Computed properties of Na3BiSb2Te6 (C2/m)

Na3BiSb2Te6 was modelled from InBiTe2 (R-3m) by replacing In by Na, then replacing 66.7% of the Bi by Sb in an ordered pattern.

r2SCAN: meta-GGA DFT (our DFT code), gave the structure
HSE06: hybrid DFT (VASP), at the r2SCAN geometry
PBEsol: plane-wave DFT (our DFT code), relaxed for itself

Computing times, on virtual CPUs of a shared AMD EPYC server
Method | k-points | One run
r2SCAN (our DFT code) | 4×4×3 | 75 s on 1 CPU
PBEsol (our DFT code) | 4×4×3 | 40 s on 1 CPU
TASK (VASP) | 4×4×3 | not given
HSE06 (VASP) | 2×2×2 | not given
One run is the wall time to compute the 12-atom cell from scratch, at fixed geometry with those k-points, plus any analysis of its bands, orbitals and charges, which differs between methods.

Spin-orbit coupling is left out of the properties listed below, though the crystal holds Bi, Sb and Te.

The crystal is monoclinic (C2/m). Its primitive cell in extended XYZ format, in Å:
12
Lattice="-6.644 -3.8359 -0.0005 6.6446 -3.837 0.0003 2.2151 1.2789 7.5788" pbc="T T T"
Na -0.012 -5.093 3.789
Na 2.215 -1.279 3.789
Na -2.202 -1.301 3.789
Te 6.644 -3.791 5.806
Te 2.255 -3.86 5.806
Te -2.253 -3.858 5.805
Te 0.039 -2.535 1.774
Te 2.176 -6.371 1.773
Te 4.43 -2.604 1.773
Sb -0.002 -7.668 0
Sb 2.218 -3.842 0
Bi -2.214 -3.836 0

Na has 6 Te at 3.22 to 3.28 Å; Bi has 6 Te at 3.15 Å; Sb has 6 Te at 3.09 to 3.10 Å.

Property | r2SCAN | HSE06 | PBEsol
Band gap (eV) | 1.05 | 1.24 | 0.75
Formation energy (eV/atom) | −0.573 | n/a | −0.469
Volume per atom (Å³) | 32.20 | n/a | 31.27
Bulk modulus (GPa) | n/a | n/a | 31
Harmonic-mean electron mass (m_e) | 0.161 | n/a | 0.131
Shear modulus (GPa) | n/a | n/a | 17

In r2SCAN the gap is indirect; the valence edge is mainly Te p; the conduction edge is mainly Sb p, Bi p and Te s.

At 0 K, r2SCAN finds no imaginary vibration at the zone centre.